Relaxed structures from a DFT study of interstitial As in In2O3 (Ia-3)

They can include metastable forms and reference structures, such as a clean host or a free molecule. Learned potentials proposed many of the starting structures, and made any amorphous part.

A periodic cell (AsIn64O96, charge +3), relaxed in r2SCAN:
161
Lattice="-10.1568 -10.1568 0 -10.1568 0 -10.1568 0 -10.1568 -10.1568" pbc="T T T"
O -11.589 -11.51 -19.34
O -14.297 -13.825 -18.963
O -16.702 -16.242 -18.921
In -13.054 -15.251 -17.755
In -12.358 -10.2 -17.759
In -15.238 -12.704 -17.413
In -10.162 -7.734 -17.291
O -16.588 -14.269 -16.653
O -13.909 -11.132 -16.653
O -16.219 -18.907 -16.584
O -14.293 -16.67 -16.569
O -11.122 -11.59 -16.567
O -8.803 -9.228 -16.637
O -18.92 -16.606 -16.283
O -13.828 -13.906 -16.193
O -11.616 -8.83 -16.176
In -12.725 -12.348 -15.253
In -12.718 -17.442 -15.224
In -15.256 -15.242 -15.234
In -17.775 -13.037 -15.209
In -15.249 -10.17 -15.221
In -10.165 -10.162 -15.226
In -7.61 -7.975 -15.233
In -10.173 -5.075 -15.205
O -13.828 -18.965 -14.251
O -16.693 -16.577 -14.28
O -11.576 -13.877 -14.309
O -8.712 -11.479 -14.283
O -13.817 -8.83 -14.26
O -16.217 -13.828 -13.881
O -14.274 -11.593 -13.883
O -9.198 -8.726 -13.902
O -11.13 -6.51 -13.883
O -11.163 -16.629 -13.77
O -13.914 -16.204 -13.806
O -18.984 -14.276 -13.813
O -11.525 -11.099 -13.837
O -6.425 -9.192 -13.815
O -8.827 -14.265 -13.737
In -10.171 -12.606 -13.155
In -15.27 -17.774 -13.048
In -12.403 -15.156 -12.774
In -17.454 -15.251 -12.685
In -13.056 -10.16 -12.688
In -2.897 -10.16 -12.703
In -7.962 -10.148 -12.701
In -12.368 -5.084 -12.673
In -10.132 -17.8 -12.357
In -15.26 -12.697 -12.354
In -5.07 -12.692 -12.352
In -10.174 -7.633 -12.339
O -8.708 -16.247 -11.675
O -13.882 -14.28 -11.564
O -11.169 -13.715 -11.604
O -16.589 -11.139 -11.566
O -6.401 -11.109 -11.601
O -11.508 -9.219 -11.566
O -8.835 -6.066 -11.568
O -11.528 -19.264 -11.55
O -9.186 -11.659 -11.485
O -19.355 -11.576 -11.486
O -4.152 -8.757 -11.511
O -14.277 -8.749 -11.486
O -6.067 -6.518 -11.501
O -11.143 -3.669 -11.479
O -16.657 -13.906 -11.116
O -6.58 -13.907 -11.127
O -13.817 -11.51 -11.123
O -3.648 -11.491 -11.115
O -8.744 -8.85 -11.13
O -11.605 -6.44 -11.109
O -11.387 -16.434 -10.911
In -9.568 -14.646 -10.744
In -7.537 -17.482 -10.237
In -12.723 -13.034 -10.181
In -10.172 -10.18 -10.165
In -2.658 -8.103 -10.152
In -7.642 -7.29 -10.151
In -5.11 -5.094 -10.16
In -5.101 -15.227 -10.142
In -17.785 -12.375 -10.143
In -7.527 -12.238 -10.142
In -15.236 -10.178 -10.15
In -5.084 -10.167 -10.148
In -12.715 -7.976 -10.14
In -10.176 -5.097 -10.139
In -12.71 -2.897 -10.14
In -10.154 -0.03 -10.141
O -16.663 -8.836 -9.188
O -6.511 -8.825 -9.191
O -3.695 -6.457 -9.238
O -13.865 -6.434 -9.172
O -8.746 -3.756 -9.171
As -11.196 -16.274 -9.122
O -8.638 -13.788 -9.143
O -11.55 -11.622 -9.149
O -9.408 -16.466 -8.955
O -11.363 -14.484 -8.924
O -14.188 -13.841 -8.787
O -16.19 -11.615 -8.816
O -6.02 -11.555 -8.788
O -11.142 -8.787 -8.801
O -0.922 -8.772 -8.78
O -9.206 -6.526 -8.796
O -8.798 -11.083 -8.737
O -13.901 -9.213 -8.721
O -3.751 -9.217 -8.697
O -6.433 -6.052 -8.726
O -11.518 -4.127 -8.709
O -8.812 -0.988 -8.718
In -5.121 -7.632 -7.956
In -10.078 -12.617 -7.909
In -15.246 -7.639 -7.95
In -10.162 -2.562 -7.947
In -7.956 -15.211 -7.59
In -17.422 -10.191 -7.619
In -12.364 -10.168 -7.596
In -7.27 -10.139 -7.588
In -7.976 -5.095 -7.604
In -3.022 -5.081 -7.502
In -10.174 -7.637 -7.26
In -5.082 -2.532 -7.261
O -13.888 -11.141 -6.487
O -8.828 -9.199 -6.485
O -1.376 -6.001 -6.465
O -6.412 -4.12 -6.509
O -9.202 -13.827 -6.431
O -11.126 -11.586 -6.398
O -6.053 -8.739 -6.405
O -4.137 -6.536 -6.408
O -11.513 -6.063 -6.45
O -9.184 -3.664 -6.387
O -6.516 -11.509 -6.039
O -11.593 -8.823 -6.021
O -8.748 -6.43 -6.018
O -3.676 -3.724 -6.008
O -6.5 -1.347 -6.044
In -10.164 -10.157 -5.057
In -7.626 -7.978 -5.075
In -10.149 -5.093 -5.057
In -5.088 -5.087 -5.074
In -7.613 -2.884 -5.087
In -5.081 -0.003 -5.076
In -12.696 -12.344 -5.044
In -2.554 -7.279 -5.038
O -8.749 -11.51 -4.096
O -6.476 -6.447 -4.137
O -1.439 -3.734 -4.09
O -6.03 -3.635 -3.756
O -9.191 -8.737 -3.725
O -4.114 -1.42 -3.732
O -11.498 -11.112 -3.62
O -6.43 -9.195 -3.641
O -3.746 -6.044 -3.647
In -10.172 -12.706 -2.859
In -5.06 -7.646 -2.887
In -7.159 -5.093 -2.63
In -7.96 -10.181 -2.538
O -6.003 -6.498 -1.359
O -3.771 -4.106 -1.414
O -8.749 -8.803 -0.955

A periodic cell (AsIn32O48, charge +3), relaxed in r2SCAN:
81
Lattice="0 0 -10.1568 0 10.1568 0 10.1568 0 0" pbc="T T T"
In 7.644 7.239 -10.154
In 2.524 2.827 -10.144
In 2.554 7.961 -10.131
In 0.107 9.983 -10.146
As 7.946 1.769 -9.843
In 4.78 5.375 -9.804
O 3.756 1.337 -9.208
O 1.438 6.376 -9.201
O 8.777 8.745 -9.153
O 6.255 3.89 -9.132
O 6.676 0.838 -8.88
O 9.276 1.26 -8.78
O 0.883 3.585 -8.843
O 8.808 5.984 -8.757
O 4.137 8.725 -8.819
O 3.599 4.062 -8.681
O 6.084 6.611 -8.734
O 1.376 9.126 -8.684
In 5.048 2.568 -7.933
In 0.012 7.539 -7.943
In 2.128 5.056 -7.589
In 7.291 5.093 -7.563
In 2.908 10.133 -7.619
In 8.019 9.973 -7.516
In 0.009 2.531 -7.23
In 5.059 7.611 -7.203
O 1.339 0.936 -6.516
O 4.135 1.393 -6.45
O 8.818 4.076 -6.505
O 3.752 5.997 -6.505
O 6.412 9.149 -6.49
O 6.07 3.615 -6.366
O 0.99 6.475 -6.409
O 9.223 8.643 -6.355
O 8.74 1.291 -6.081
O 1.435 3.704 -6.053
O 6.516 6.377 -5.974
O 3.641 8.784 -6.042
In 2.502 2.145 -5.123
In 7.641 2.825 -5.064
In 0.05 5.048 -5.104
In 5.091 5.038 -5.056
In 2.56 7.231 -5.062
In 0.01 10.128 -5.063
In 5.072 10.094 -5.106
In 7.612 7.954 -5.043
O 8.832 6.47 -4.197
O 6.485 1.283 -4.148
O 3.636 3.684 -4.134
O 1.435 8.789 -4.118
O 3.662 0.865 -3.754
O 9.228 3.636 -3.802
O 0.939 1.4 -3.714
O 4.145 6.436 -3.712
O 6.042 8.687 -3.735
O 1.374 6.003 -3.643
O 8.825 9.225 -3.585
O 6.455 4.011 -3.449
In 4.925 2.382 -3.058
In 0.061 7.623 -2.902
In 8.115 5.228 -2.707
In 2.918 5.034 -2.537
In 2.188 10.117 -2.547
In 7.234 10.122 -2.544
In 0.025 2.565 -2.213
In 5.095 7.568 -2.197
O 3.757 9.173 -1.453
O 5.994 1.464 -1.426
O 1.395 4.064 -1.409
O 9.217 6.548 -1.368
O 4.259 3.662 -1.311
O 6.447 5.862 -1.313
O 1.032 8.68 -1.347
O 8.695 3.809 -1.156
O 8.679 0.85 -1.102
In 6.506 3.599 -1.057
O 1.369 1.305 -0.964
O 3.626 6.44 -0.978
O 6.501 8.756 -0.988
In 0.003 5.065 -0.026
In 5.079 10.112 -0.046

A periodic cell (AsIn32O48, charge +5), relaxed in r2SCAN:
81
Lattice="0 0 -10.1568 0 10.1568 0 10.1568 0 0" pbc="T T T"
In 7.596 2.152 -10.097
In 2.595 2.78 -10.13
In 5.131 5.048 -10.127
In 10.077 5.063 -10.111
In 7.609 7.262 -10.134
In 2.563 7.976 -10.14
In 0.017 10.115 -10.105
In 5.124 10.1 -10.111
O 1.411 6.38 -9.297
O 3.67 1.28 -9.178
O 6.506 3.707 -9.177
O 8.726 8.804 -9.194
O 9.21 1.414 -8.805
O 1.002 3.65 -8.817
O 3.737 4.068 -8.755
O 6.042 6.494 -8.815
O 4.121 8.692 -8.802
O 6.432 0.946 -8.703
O 8.808 6.022 -8.683
O 1.358 9.166 -8.728
In 10.149 7.643 -8.053
In 5.093 2.503 -7.988
In 2.255 5.149 -7.726
In 7.181 5.072 -7.652
In 2.914 10.084 -7.639
In 7.958 10.12 -7.626
In 10.122 2.515 -7.266
In 5.099 7.61 -7.274
O 8.696 4.048 -6.555
O 1.366 0.973 -6.494
O 4.209 1.325 -6.467
O 3.738 6.012 -6.487
O 1.013 6.542 -6.538
O 6.418 9.179 -6.507
O 5.935 3.652 -6.392
O 9.198 8.67 -6.426
O 8.749 1.323 -6.025
O 6.546 6.409 -6.031
O 3.65 8.792 -6.023
O 1.218 3.774 -5.752
In 9.729 5.491 -5.504
In 2.719 2.009 -5.236
In 7.506 2.807 -5.163
In 0 10.097 -5.157
In 5.114 5.138 -5.074
In 2.547 7.255 -5.112
In 7.578 8.038 -5.085
In 5.106 10.09 -5.06
O 6.479 1.325 -4.08
O 8.678 6.526 -4.062
O 1.413 8.807 -4.075
O 3.099 3.766 -4.048
As 1.189 3.881 -3.893
O 1.293 5.741 -3.865
O 1.045 1.983 -3.771
O 9.487 3.853 -3.788
O 3.739 0.972 -3.653
O 6.418 4.062 -3.664
O 4.09 6.485 -3.711
O 6.057 8.715 -3.719
O 8.842 9.283 -3.665
In 5.105 2.47 -2.793
In 10.074 7.712 -2.821
In 7.968 5.099 -2.53
In 2.286 10.118 -2.483
In 7.248 10.128 -2.516
In 3.06 5.223 -2.358
In 5.138 7.628 -2.164
In 10.001 2.348 -2.022
O 1.31 4.027 -1.994
O 6.43 6.01 -1.427
O 3.786 9.166 -1.406
O 8.77 0.858 -1.34
O 6.058 1.394 -1.293
O 4.095 3.64 -1.339
O 9.211 6.472 -1.337
O 0.998 8.743 -1.339
O 1.425 1.328 -0.983
O 8.742 3.699 -0.988
O 6.532 8.79 -0.957
O 3.741 6.454 -0.868

A periodic cell (AsIn32O48, charge +5), relaxed in r2SCAN:
81
Lattice="0 0 -10.1568 0 10.1568 0 10.1568 0 0" pbc="T T T"
In 0.117 0.002 -10.083
In 5.084 0.03 -10.132
In 7.563 2.31 -10.083
In 2.6 2.925 -10.103
In 0.006 5.122 -10.085
In 5.057 5.132 -10.113
In 7.599 7.279 -10.139
In 2.594 7.961 -10.121
O 8.779 8.845 -9.3
O 3.681 1.367 -9.201
O 6.494 3.809 -9.152
O 1.462 6.423 -9.184
O 9.162 1.414 -8.796
O 0.964 3.656 -8.801
O 6.059 6.549 -8.795
O 4.151 8.749 -8.814
O 6.428 1.018 -8.718
O 3.741 4.137 -8.708
O 8.81 6.056 -8.718
O 1.373 9.196 -8.655
In 0.023 7.566 -8.068
In 5.066 2.584 -7.967
In 3.006 0.021 -7.661
In 7.897 10.05 -7.743
In 2.225 5.107 -7.612
In 7.262 5.136 -7.61
In 0.04 2.566 -7.262
In 5.074 7.625 -7.266
O 1.428 1.013 -6.567
O 9.136 8.662 -6.561
O 3.766 6.048 -6.501
O 6.428 9.209 -6.495
O 4.171 1.438 -6.419
O 5.982 3.732 -6.447
O 8.792 4.06 -6.442
O 0.984 6.588 -6.412
O 1.416 3.752 -6.021
O 6.529 6.434 -6.027
O 3.618 8.838 -6.023
O 8.93 1.27 -5.658
In 0.509 9.614 -5.598
In 7.424 2.964 -5.178
In 0.013 5.151 -5.168
In 2.643 2.258 -5.141
In 5.096 5.133 -5.054
In 2.63 7.183 -5.064
In 7.617 7.971 -5.115
In 5.065 10.148 -5.074
O 6.537 1.343 -4.115
O 3.713 3.749 -4.098
O 8.782 6.448 -4.069
O 1.49 8.686 -4.053
As 9.259 1.157 -3.884
O 8.932 9.521 -3.902
O 0.855 1.24 -3.788
O 9.156 2.995 -3.753
O 3.684 1.004 -3.657
O 1.347 5.926 -3.664
O 4.142 6.51 -3.709
O 6.106 8.709 -3.731
O 6.488 4.149 -3.645
In 5.096 2.57 -2.845
In 0.129 7.498 -2.803
In 2.959 5.085 -2.522
In 7.885 5.154 -2.469
In 2.236 10.12 -2.508
In 7.076 10.106 -2.473
In 5.065 7.618 -2.165
O 8.912 1.032 -2.079
In 0.161 2.764 -1.95
O 6.394 6.087 -1.383
O 3.773 9.215 -1.411
O 6.127 1.466 -1.302
O 4.145 3.662 -1.313
O 1.424 4.237 -1.32
O 9.187 6.488 -1.323
O 0.987 8.755 -1.322
O 1.408 1.378 -0.963
O 8.731 3.757 -0.96
O 3.657 6.44 -0.962
O 6.493 8.831 -0.925

A periodic cell (AsIn32O48, charge +5), relaxed in r2SCAN:
81
Lattice="0 0 -10.1568 0 10.1568 0 10.1568 0 0" pbc="T T T"
In 0.098 0.013 -10.072
In 5.017 0.026 -10.114
In 7.556 2.3 -10.092
In 2.552 2.927 -10.082
In 5.04 5.129 -10.099
In 10.142 5.107 -10.086
In 7.603 7.236 -10.144
In 2.547 7.961 -10.117
O 8.75 8.842 -9.3
O 3.644 1.37 -9.166
O 6.473 3.793 -9.15
O 1.431 6.425 -9.171
O 9.15 1.408 -8.786
O 0.949 3.657 -8.79
O 6.041 6.538 -8.792
O 4.116 8.733 -8.802
O 6.408 1.004 -8.744
O 3.722 4.132 -8.682
O 8.795 6.061 -8.717
O 1.346 9.199 -8.647
In 5.059 2.579 -7.96
In 0 7.569 -8.029
In 7.882 10.056 -7.738
In 2.984 0.001 -7.644
In 2.19 5.108 -7.597
In 7.244 5.139 -7.62
In 0.035 2.565 -7.255
In 5.05 7.604 -7.262
O 1.468 1.032 -6.552
O 8.797 4.092 -6.511
O 3.733 6.046 -6.484
O 9.132 8.7 -6.535
O 6.41 9.211 -6.471
O 4.22 1.414 -6.377
O 5.965 3.731 -6.429
O 0.938 6.546 -6.388
O 1.415 3.748 -6.013
O 6.498 6.43 -6.01
O 3.595 8.812 -6.024
O 8.974 1.308 -5.706
In 0.456 9.72 -5.537
In 2.653 2.274 -5.157
In 7.485 3.103 -5.181
In 10.147 5.09 -5.083
In 2.568 7.187 -5.06
In 7.603 7.966 -5.1
In 5.019 10.078 -5.064
In 5.046 5.128 -5.043
O 3.655 3.755 -4.058
O 8.741 6.466 -4.061
O 7.116 1.319 -4.029
O 1.48 8.737 -4.049
As 8.969 1.1 -3.891
O 0.636 1.268 -3.78
O 8.875 9.449 -3.847
O 9.168 3.407 -3.75
O 4.108 6.518 -3.705
O 6.062 8.768 -3.696
O 3.73 1.018 -3.649
O 6.391 4.088 -3.624
O 1.326 5.979 -3.637
In 5.03 2.616 -2.771
In 0.074 7.532 -2.808
In 2.904 5.115 -2.494
In 7.913 5.077 -2.491
In 2.187 10.14 -2.504
In 7.074 10.02 -2.331
In 5.032 7.594 -2.15
O 8.839 1.074 -2.042
In 0.143 2.757 -2.05
O 6.393 6.046 -1.409
O 3.728 9.217 -1.413
O 6.056 1.444 -1.322
O 4.091 3.684 -1.269
O 1.39 4.219 -1.321
O 9.174 6.471 -1.328
O 0.947 8.765 -1.316
O 1.391 1.386 -0.984
O 8.736 3.722 -0.93
O 3.637 6.443 -0.938
O 6.418 8.773 -0.849

A periodic cell (AsIn32O48, charge +4, atomic moments summing to 0.9 μB), relaxed in r2SCAN:
81
Lattice="0 0 -10.1568 0 10.1568 0 10.1568 0 0" pbc="T T T"
In 2.384 3.062 -10.116
In 5.07 5.117 -10.146
In 2.498 7.953 -10.14
In 7.73 2.286 -10.049
In 5.632 9.61 -9.61
O 3.822 1.282 -9.483
O 6.485 3.756 -9.195
O 1.435 6.418 -9.194
O 8.678 8.838 -9.204
O 9.261 1.425 -8.799
O 0.895 3.713 -8.789
O 3.708 4.072 -8.755
O 6.04 6.564 -8.836
O 1.328 9.194 -8.754
O 6.519 1.039 -8.672
O 8.826 6.049 -8.723
O 4.047 8.672 -8.722
In 5.101 2.587 -7.954
In 10.142 7.611 -7.954
In 2.168 5.096 -7.6
In 7.286 5.099 -7.61
In 8.06 0.018 -7.55
In 2.801 10.05 -7.513
In 10.15 2.57 -7.241
In 5.068 7.55 -7.182
O 6.406 9.202 -6.562
O 1.321 0.973 -6.489
O 4.062 1.387 -6.546
O 8.808 4.123 -6.513
O 3.724 6.019 -6.516
O 6.045 3.649 -6.418
O 0.962 6.513 -6.433
O 9.191 8.722 -6.414
O 1.413 3.751 -6.053
O 8.726 1.362 -6.019
O 6.518 6.413 -6.046
O 3.661 8.8 -5.983
In 5.094 0.016 -5.117
In 10.116 0.01 -5.09
In 2.506 2.22 -5.112
In 7.64 2.916 -5.095
In 5.073 5.091 -5.124
In 10.143 5.099 -5.098
In 2.517 7.242 -5.091
In 7.628 7.955 -5.097
O 3.629 3.752 -4.161
O 1.371 8.789 -4.187
O 6.484 1.378 -4.067
O 8.727 6.434 -4.123
O 0.922 1.454 -3.752
O 4.112 6.489 -3.763
O 6.042 8.758 -3.755
O 9.186 3.674 -3.75
O 6.451 4.189 -3.711
O 1.334 6.055 -3.671
O 3.72 0.96 -3.64
O 8.821 9.196 -3.648
In 5.123 2.702 -3.059
In 10.145 7.601 -2.916
In 2.024 10.118 -2.7
In 2.864 5.113 -2.577
In 8 5.092 -2.569
In 7.286 10.141 -2.585
In 5.19 7.514 -2.284
In 10.128 2.578 -2.22
O 1.332 4.16 -1.453
O 8.696 1.021 -1.386
O 4.124 3.639 -1.362
O 6.442 5.984 -1.425
O 9.224 6.516 -1.362
O 1.015 8.757 -1.375
O 5.757 1.258 -1.28
O 3.804 9.485 -1.26
As 4.008 1.077 -1.075
O 1.448 1.363 -0.958
O 8.752 3.764 -0.974
O 3.7 6.545 -1.021
O 6.572 8.722 -1.038
In 10.151 5.125 -0.011
In 7.692 7.182 -0.017
In 10.126 10.147 -0.014

A periodic cell (AsIn32O48, charge +5), relaxed in HSE06:
81
Lattice="0 0 -10.1568 0 10.1568 0 10.1568 0 0" pbc="T T T"
In 7.637 2.184 -10.094
In 5.066 5.113 -10.061
In 10.023 5.076 -10.124
In 7.589 7.244 -10.149
In 2.546 7.897 -10.105
In 5.122 10.077 -10.106
In 2.536 2.742 -9.864
O 1.365 6.368 -9.253
O 6.457 3.719 -9.194
O 8.698 8.78 -9.196
O 3.691 1.248 -9.058
O 9.215 1.376 -8.869
O 0.909 3.632 -8.948
O 6.031 6.504 -8.806
O 4.085 8.679 -8.797
O 1.325 9.168 -8.771
O 6.43 0.958 -8.706
O 3.729 4.079 -8.729
O 8.769 6.043 -8.734
In 10.113 7.601 -7.994
In 5.122 2.498 -7.928
In 2.175 5.144 -7.675
In 7.234 5.089 -7.626
In 2.859 10.066 -7.59
In 7.957 10.122 -7.638
In 10.068 2.555 -7.338
In 5.078 7.612 -7.27
O 8.76 4.095 -6.559
O 1.304 0.973 -6.537
O 3.709 6.042 -6.494
O 0.949 6.531 -6.468
O 9.159 8.708 -6.458
O 6.42 9.169 -6.529
O 5.974 3.677 -6.396
O 4.123 1.421 -6.318
O 1.341 3.806 -6.209
O 8.734 1.335 -6.069
O 6.494 6.431 -6.068
O 3.667 8.841 -6.011
In 2.495 2.312 -5.403
In 7.553 2.869 -5.171
In 10.067 5.133 -5.16
In 2.488 7.309 -5.16
In 10.125 10.099 -5.202
In 5.103 5.176 -5.103
In 7.601 7.968 -5.116
In 5.164 10.135 -5.139
O 1.409 8.918 -4.16
O 6.499 1.314 -4.108
O 8.668 6.441 -4.122
O 3.206 3.632 -3.844
O 9.019 3.702 -3.833
O 4.07 6.508 -3.767
O 1.225 1.84 -3.665
O 6.28 4.134 -3.66
O 1.237 6.179 -3.729
O 6.031 8.743 -3.746
O 8.831 9.227 -3.705
O 3.625 1.231 -3.24
In 10.056 7.647 -2.896
In 5.364 2.506 -2.771
As 2.517 2.521 -2.556
In 7.89 5.132 -2.582
In 2.732 5.371 -2.576
In 2.301 9.831 -2.533
In 7.3 10.078 -2.525
In 9.825 2.548 -2.339
In 5.134 7.561 -2.212
O 1.41 3.812 -1.868
O 8.911 0.92 -1.448
O 3.806 3.206 -1.446
O 6.359 5.984 -1.403
O 9.158 6.466 -1.362
O 3.796 9.026 -1.378
O 1.83 1.414 -1.264
O 6.171 1.352 -1.276
O 0.963 8.698 -1.34
O 8.69 3.739 -1
O 6.521 8.77 -0.986
O 3.622 6.286 -0.948
In 10.089 10.035 -0.006

A periodic cell (AsIn32O48, charge +4, net moment 1 μB), relaxed in HSE06:
81
Lattice="0 0 -10.1568 0 10.1568 0 10.1568 0 0" pbc="T T T"
In 5.095 5.13 -10.154
In 7.55 7.186 -10.153
O 3.617 1.377 -9.201
O 6.482 3.756 -9.193
As 1.079 1.077 -9.084
O 1.382 6.545 -9.145
O 8.685 8.723 -9.143
O 9.518 1.266 -8.867
O 1.295 9.515 -8.896
O 6.545 1.017 -8.781
O 0.962 3.618 -8.785
O 6.031 6.51 -8.801
O 4.064 8.768 -8.785
O 3.754 4.171 -8.71
O 8.791 5.987 -8.744
In 5.113 2.582 -7.946
In 10.043 7.496 -7.886
In 2.217 5.113 -7.58
In 7.245 5.085 -7.594
In 7.956 10.136 -7.577
In 3.081 10.135 -7.463
In 5.098 7.6 -7.25
In 10.136 2.699 -7.083
O 1.378 0.961 -6.547
O 3.746 6.06 -6.488
O 6.426 9.193 -6.507
O 4.172 1.453 -6.409
O 6.061 3.675 -6.417
O 8.796 4.174 -6.445
O 0.97 6.481 -6.406
O 9.19 8.747 -6.422
O 8.769 1.377 -6.1
O 1.453 3.753 -5.991
O 6.509 6.433 -6.045
O 3.719 8.796 -5.988
In 5.131 0.008 -5.067
In 10.155 0.002 -5.064
In 7.601 2.912 -5.066
In 5.097 5.096 -5.066
In 2.569 7.245 -5.078
In 7.611 7.953 -5.066
In 2.583 2.217 -5.05
In 0.009 5.095 -5.033
O 1.419 8.79 -4.176
O 6.511 1.362 -4.132
O 3.675 3.745 -4.102
O 8.727 6.419 -4.109
O 3.757 0.97 -3.681
O 9.193 3.655 -3.737
O 6.434 4.117 -3.655
O 1.362 6.031 -3.653
O 4.118 6.508 -3.729
O 6.054 8.726 -3.743
O 1.018 1.38 -3.617
O 8.838 9.202 -3.617
In 0.009 7.549 -2.976
In 5.086 2.569 -2.917
In 2.277 10.042 -2.666
In 7.187 0.009 -2.614
In 2.913 5.097 -2.562
In 7.954 5.096 -2.552
In 10.137 2.585 -2.207
In 5.097 7.61 -2.209
O 8.724 1.02 -1.477
O 5.988 1.418 -1.372
O 4.175 3.718 -1.366
O 1.378 4.063 -1.395
O 6.42 6.053 -1.436
O 1.02 8.685 -1.439
O 3.741 9.189 -1.415
O 9.203 6.546 -1.325
O 8.748 3.74 -0.972
O 3.655 6.425 -0.97
O 6.547 8.837 -0.96
O 1.267 1.295 -0.645
In 9.621 9.62 -0.542
In 7.497 2.276 -0.12
In 2.699 3.08 -0.027
In 0.003 5.099 -0.008
In 2.586 7.955 -0.026
In 5.1 10.154 -0.004

A periodic cell (AsIn32O48, charge +3), relaxed in HSE06:
81
Lattice="0 0 -10.1568 0 10.1568 0 10.1568 0 0" pbc="T T T"
In 0.001 5.115 -10.154
In 5.087 5.115 -10.152
In 7.538 7.184 -10.154
In 2.683 3.049 -10.143
O 3.758 1.4 -9.226
O 6.505 3.76 -9.199
O 8.655 8.722 -9.158
As 1.075 1.074 -9.087
O 1.385 6.566 -9.15
O 9.459 1.252 -8.93
O 1.233 9.458 -8.91
O 6.567 1.012 -8.778
O 0.938 3.755 -8.763
O 6.013 6.51 -8.802
O 4.05 8.784 -8.779
O 3.753 4.172 -8.703
O 8.783 6.018 -8.738
In 5.134 2.574 -7.96
In 10.066 7.541 -7.909
In 2.204 5.133 -7.588
In 7.255 5.089 -7.597
In 7.97 10.144 -7.587
In 3.051 0.021 -7.481
In 5.085 7.614 -7.255
In 0.021 2.682 -7.112
O 8.809 4.159 -6.46
O 3.741 6.067 -6.485
O 6.428 9.195 -6.511
O 1.4 0.937 -6.406
O 4.173 1.46 -6.411
O 6.068 3.677 -6.422
O 0.965 6.504 -6.402
O 9.192 8.755 -6.426
O 8.785 1.383 -6.114
O 1.461 3.752 -5.99
O 6.502 6.435 -6.05
O 3.703 8.809 -6.003
In 5.116 0.01 -5.076
In 7.614 2.907 -5.078
In 5.091 5.09 -5.072
In 2.566 7.254 -5.073
In 7.612 7.956 -5.078
In 0.01 0 -5.047
In 2.575 2.203 -5.029
In 0.011 5.087 -5.047
O 6.511 1.359 -4.149
O 3.678 3.74 -4.095
O 8.724 6.412 -4.118
O 1.425 8.782 -4.144
O 6.045 8.724 -3.751
O 3.761 0.964 -3.658
O 9.196 3.651 -3.735
O 6.436 4.113 -3.662
O 1.36 6.013 -3.652
O 4.114 6.501 -3.728
O 1.014 1.384 -3.595
O 8.829 9.19 -3.631
In 0.009 7.538 -2.978
In 5.09 2.565 -2.908
In 7.185 0.008 -2.624
In 7.957 5.084 -2.551
In 2.254 10.065 -2.622
In 2.908 5.085 -2.548
In 10.145 2.575 -2.192
In 5.084 7.611 -2.207
O 8.723 1.004 -1.508
O 6.019 1.424 -1.381
O 4.16 3.703 -1.354
O 1.384 4.049 -1.378
O 6.412 6.044 -1.439
O 1.004 8.655 -1.44
O 3.736 9.191 -1.408
O 9.191 6.532 -1.334
O 8.755 3.736 -0.971
O 3.651 6.427 -0.966
O 6.532 8.828 -0.973
O 1.254 1.235 -0.702
In 9.638 9.638 -0.524
In 7.541 2.253 -0.097
In 5.116 0.009 -0.006
In 2.576 7.97 -0.018

A periodic cell (AsIn32O48, charge +2, net moment 1 μB), relaxed in HSE06:
81
Lattice="0 0 -10.1568 0 10.1568 0 10.1568 0 0" pbc="T T T"
In 0.005 5.118 -10.155
In 5.087 5.111 -10.152
In 2.677 3.042 -10.141
In 7.539 7.187 -10.149
O 3.759 1.396 -9.225
O 6.507 3.763 -9.197
As 1.052 1.052 -9.11
O 1.392 6.561 -9.146
O 8.647 8.723 -9.14
O 9.443 1.253 -8.936
O 1.227 9.441 -8.91
O 6.562 1.016 -8.77
O 0.939 3.756 -8.767
O 6.014 6.508 -8.802
O 4.051 8.781 -8.779
O 3.753 4.167 -8.698
O 8.788 6.018 -8.737
In 5.138 2.572 -7.958
In 10.069 7.548 -7.906
In 2.205 5.136 -7.59
In 7.26 5.092 -7.596
In 7.968 10.145 -7.584
In 3.043 0.022 -7.487
In 5.085 7.617 -7.257
In 0.022 2.676 -7.12
O 8.813 4.158 -6.465
O 3.742 6.069 -6.485
O 6.423 9.197 -6.509
O 1.396 0.938 -6.405
O 4.168 1.465 -6.41
O 6.07 3.678 -6.42
O 0.967 6.506 -6.399
O 9.193 8.755 -6.417
O 8.782 1.383 -6.112
O 1.465 3.753 -5.995
O 6.502 6.435 -6.048
O 3.698 8.812 -6.005
In 5.112 0.01 -5.076
In 7.618 2.905 -5.078
In 0.011 5.086 -5.051
In 5.092 5.091 -5.071
In 2.566 7.26 -5.071
In 7.613 7.957 -5.078
In 0.008 0.004 -5.044
In 2.573 2.204 -5.026
O 6.509 1.36 -4.149
O 3.678 3.742 -4.093
O 8.725 6.411 -4.119
O 1.426 8.787 -4.144
O 6.044 8.724 -3.751
O 3.764 0.966 -3.656
O 9.198 3.653 -3.739
O 6.436 4.114 -3.662
O 1.361 6.013 -3.654
O 4.115 6.501 -3.727
O 1.017 1.391 -3.6
O 8.832 9.191 -3.624
In 0.013 7.538 -2.976
In 5.093 2.566 -2.903
In 7.188 0.013 -2.624
In 7.958 5.084 -2.55
In 2.257 10.069 -2.615
In 2.906 5.085 -2.546
In 10.146 2.578 -2.194
In 5.085 7.612 -2.205
O 8.725 1.022 -1.515
O 6.019 1.425 -1.375
O 4.159 3.698 -1.35
O 1.384 4.051 -1.381
O 6.412 6.044 -1.438
O 1.022 8.648 -1.439
O 3.746 9.191 -1.408
O 9.192 6.538 -1.331
O 8.755 3.745 -0.97
O 3.653 6.423 -0.965
O 6.539 8.831 -0.971
O 1.256 1.229 -0.72
In 9.603 9.602 -0.559
In 7.548 2.256 -0.093
In 5.119 0.007 -0.001
In 2.578 7.968 -0.017
